Relaxed structures: ZrTi2N3

Biaxial strain was applied to ZrTi2N3 in the (001) plane. Positive strain is tensile. Indices refer to the conventional cell of the ordered crystal (Immm). On the cubic axes of the simpler crystal in which Ti and Zr aren't told apart, (001) is of the type {110}. The atoms and the rest of the lattice relaxed, so that the only stress is the imposed one.

ZrTi2N3 (Immm), -1% biaxial strain in the (001) plane, relaxed in r2SCAN (VASP):
{"group": "Immm", "cell": {"a": 3.057, "b": 4.339, "c": 9.336}, "sites": [["N", "2d", 0, 0.5, 0], ["N", "4j", 0, 0.5, 0.3253], ["Ti", "4i", 0, 0, 0.3289], ["Zr", "2a", 0, 0, 0]]}

ZrTi2N3 (Immm), -1% biaxial strain in the (001) plane, relaxed in PBE (VASP):
{"group": "Immm", "cell": {"a": 3.063, "b": 4.349, "c": 9.354}, "sites": [["N", "2d", 0, 0.5, 0], ["N", "4j", 0, 0.5, 0.3252], ["Ti", "4i", 0, 0, 0.3293], ["Zr", "2a", 0, 0, 0]]}

ZrTi2N3 (Immm), -2% biaxial strain in the (001) plane, relaxed in r2SCAN (VASP):
{"group": "Immm", "cell": {"a": 3.026, "b": 4.295, "c": 9.4}, "sites": [["N", "2d", 0, 0.5, 0], ["N", "4j", 0, 0.5, 0.3252], ["Ti", "4i", 0, 0, 0.3285], ["Zr", "2a", 0, 0, 0]]}

ZrTi2N3 (Immm), -2% biaxial strain in the (001) plane, relaxed in PBE (VASP):
{"group": "Immm", "cell": {"a": 3.032, "b": 4.305, "c": 9.419}, "sites": [["N", "2d", 0, 0.5, 0], ["N", "4j", 0, 0.5, 0.3252], ["Ti", "4i", 0, 0, 0.3288], ["Zr", "2a", 0, 0, 0]]}

ZrTi2N3 (Immm), -3% biaxial strain in the (001) plane, relaxed in r2SCAN (VASP):
{"group": "Immm", "cell": {"a": 2.995, "b": 4.251, "c": 9.468}, "sites": [["N", "2d", 0, 0.5, 0], ["N", "4j", 0, 0.5, 0.3252], ["Ti", "4i", 0, 0, 0.328], ["Zr", "2a", 0, 0, 0]]}

ZrTi2N3 (Immm), -3% biaxial strain in the (001) plane, relaxed in PBE (VASP):
{"group": "Immm", "cell": {"a": 3.002, "b": 4.261, "c": 9.488}, "sites": [["N", "2d", 0, 0.5, 0], ["N", "4j", 0, 0.5, 0.3252], ["Ti", "4i", 0, 0, 0.3283], ["Zr", "2a", 0, 0, 0]]}

ZrTi2N3 (Immm), -3% biaxial strain in the (001) plane, other dimensions held, relaxed in r2SCAN (VASP):
{"group": "Immm", "cell": {"a": 2.995, "b": 4.251, "c": 9.274}, "sites": [["N", "2d", 0, 0.5, 0], ["N", "4j", 0, 0.5, 0.3246], ["Ti", "4i", 0, 0, 0.3297], ["Zr", "2a", 0, 0, 0]]}

ZrTi2N3 (Immm), -3% biaxial strain in the (001) plane, other dimensions held, relaxed in PBE (VASP):
{"group": "Immm", "cell": {"a": 3.002, "b": 4.261, "c": 9.291}, "sites": [["N", "2d", 0, 0.5, 0], ["N", "4j", 0, 0.5, 0.3245], ["Ti", "4i", 0, 0, 0.33], ["Zr", "2a", 0, 0, 0]]}
